Computed properties of PtNiCuZn (Pmm2)

The starting structure is that of NiZn (P4/mmm), with half of the Zn replaced by Pt and half of the Ni replaced by Cu in one ordered arrangement.

VASP relaxed the cell in PBE, with PBE PAW potentials (Ni, Cu, Zn, Pt), a 500 eV cutoff, Gaussian smearing of 0.1 eV. A copy was also relaxed with the machine-learned potential PET-OMat-S.

Computing times, on virtual CPUs of a shared server
Method | k-points | One run
PBE (VASP) | 15×11×8 | 2.4 min on 1 CPU
PET-OMat-S | n/a | under 1 s on 1 CPU
One run is the wall time to compute the 4-atom cell from scratch, at fixed geometry with those k-points, plus any analysis of its bands, orbitals and charges, which differs between methods.

The density of states is a broadened average over interpolated bands, and can be 20% or more from the value at the Fermi level itself. The properties listed below are for a state with no moment on Ni. The Fermi velocity is from interpolated bands, which at times puts it 10 to 20% too low.

The crystal is orthorhombic (Pmm2). Its primitive cell in POSCAR format:
PtNiCuZn
1.0
2.6953 0 0
0 3.67 0
0 0 5.3084
Ni Cu Zn Pt
1 1 1 1
Direct
0 0 0.0084
0 0 0.4943
0.5 0.5 0.246
0.5 0.5 0.7513

Property | PBE | PET-OMat-S
Formation energy (eV/atom) | −0.190 | −0.196
Volume per atom (Å³) | 13.13 | 13.02
Bulk modulus (GPa) | n/a | 164
Density of states at E_F (states/eV per atom) | 0.62 | n/a
Mean Fermi velocity (10⁵ m/s) | 4.0 | n/a

It has no band gap in PBE, and the states at the Fermi level are mainly Ni d and Pt d.

At 0 K, PET-OMat-S finds no imaginary vibration in a supercell of 64 atoms.